SnHfS3Te (P3m1)

SnHfS3Te was modelled from SnPtS3Te (P3m1; itself made from SnS2 by substitution) by replacing Pt by Hf.

The geometry is from r2SCAN+rVV10 (VASP, 450 eV cutoff) under symmetry constraints. Single-point runs followed with the hybrid HSE06 (VASP) and RPA@r2SCAN (VASP). Values from rev-vdW-DF2 (Quantum ESPRESSO) follow a separate relaxation.

Computing times, on virtual CPUs of a shared Intel Xeon server
Method | k-points | One run
r2SCAN+rVV10 (VASP) | 11×11×3 | not given
rev-vdW-DF2 (Quantum ESPRESSO) | 11×11×3 | 2.2 min on 4 CPUs
r2SCAN-L (VASP) | 11×11×3 | not given
LAK (VASP) | 11×11×3 | not given
HSE06 (VASP) | 12×12×4 | not given
RPA@r2SCAN (VASP) | n/a | not given
One run is the wall time to compute the 6-atom cell from scratch, at fixed geometry with those k-points, plus any analysis of its bands, orbitals and charges, which differs between methods. HSE06 (VASP) takes its exact exchange from every second k-point along each axis. The RPA's time for a cell covers about twenty starts of its program, on the primitive cell and several k-meshes, which count as one run.

The formation energy's elemental references include the S8 molecule. The RPA's numerical error is about 5 meV per atom in a crystal with a clear gap and 15 in one without, or at times three times that, so it doesn't resolve smaller differences. HSE06 tends to make a metal's bands too wide and its moments too large, so a GGA is often nearer to measurement. The density of states is a broadened average over interpolated bands, and can be 20% or more from the value at the Fermi level itself.

Method | Formation energy (eV/atom) | Volume per atom (Å³) | Density of states at E_F (states/eV per atom)
r2SCAN+rVV10 | −1.048 | 25.07 | 0.22
HSE06 | n/a | n/a | 0.14
rev-vdW-DF2 | −0.947 | 25.06 | 0.31
RPA@r2SCAN | −1.019 | n/a | n/a

It has no band gap in r2SCAN+rVV10. It has none in HSE06 either. LDA in the program GPAW disagrees on the volume per atom, giving 23.29 Å³.

data_SnHfS3Te
_symmetry_space_group_name_H-M 'P3m1'
_symmetry_Int_Tables_number 156
_cell_length_a 3.74
_cell_length_b 3.74
_cell_length_c 12.418
_cell_angle_alpha 90
_cell_angle_beta 90
_cell_angle_gamma 120
loop_
_atom_site_label
_atom_site_fract_x
_atom_site_fract_y
_atom_site_fract_z
S1 0.6667 0.3333 0.7612
S2 0.3333 0.6667 0.2293
S3 0 0 0.0066
Sn1 0.3333 0.6667 0.6448
Te1 0 0 0.4911
Hf1 0.6667 0.3333 0.1172